Relaxed structures: GeBi2Sb2Te7

Biaxial strain was applied to GeBi2Sb2Te7 in the (0001) plane. Positive strain is tensile. Indices refer to the conventional cell of the ordered crystal (P-3m1). The atoms and the rest of the lattice relaxed, so that the only stress is the imposed one.

GeBi2Sb2Te7 (P-3m1), -1.2% biaxial strain in the (0001) plane, relaxed in rev-vdW-DF2 (Quantum ESPRESSO):
{"group": "P-3m1", "cell": {"a": 4.294, "c": 24.076}, "sites": [["Bi", "2d", "1/3", "2/3", 0.587], ["Ge", "1a", 0, 0, 0], ["Sb", "2d", "1/3", "2/3", 0.8468], ["Te", "1b", 0, 0, 0.5], ["Te", "2c", 0, 0, 0.2247], ["Te", "2d", "1/3", "2/3", 0.0698], ["Te", "2d", "1/3", "2/3", 0.3382]]}

GeBi2Sb2Te7 (P-3m1), -2.4% biaxial strain in the (0001) plane, relaxed in rev-vdW-DF2 (Quantum ESPRESSO):
{"group": "P-3m1", "cell": {"a": 4.242, "c": 24.399}, "sites": [["Bi", "2d", "1/3", "2/3", 0.5867], ["Ge", "1a", 0, 0, 0], ["Sb", "2d", "1/3", "2/3", 0.8473], ["Te", "1b", 0, 0, 0.5], ["Te", "2c", 0, 0, 0.2241], ["Te", "2d", "1/3", "2/3", 0.0695], ["Te", "2d", "1/3", "2/3", 0.3385]]}

GeBi2Sb2Te7 (P-3m1), -3.6% biaxial strain in the (0001) plane, relaxed in rev-vdW-DF2 (Quantum ESPRESSO):
{"group": "P-3m1", "cell": {"a": 4.19, "c": 24.723}, "sites": [["Bi", "2d", "1/3", "2/3", 0.5865], ["Ge", "1a", 0, 0, 0], ["Sb", "2d", "1/3", "2/3", 0.8477], ["Te", "1b", 0, 0, 0.5], ["Te", "2c", 0, 0, 0.2236], ["Te", "2d", "1/3", "2/3", 0.0693], ["Te", "2d", "1/3", "2/3", 0.3388]]}

GeBi2Sb2Te7 (P-3m1), -3.6% biaxial strain in the (0001) plane, other dimensions held, relaxed in rev-vdW-DF2 (Quantum ESPRESSO):
{"group": "P-3m1", "cell": {"a": 4.19, "c": 23.758}, "sites": [["Bi", "2d", "1/3", "2/3", 0.5882], ["Ge", "1a", 0, 0, 0], ["Sb", "2d", "1/3", "2/3", 0.8456], ["Te", "1b", 0, 0, 0.5], ["Te", "2c", 0, 0, 0.228], ["Te", "2d", "1/3", "2/3", 0.0702], ["Te", "2d", "1/3", "2/3", 0.3347]]}
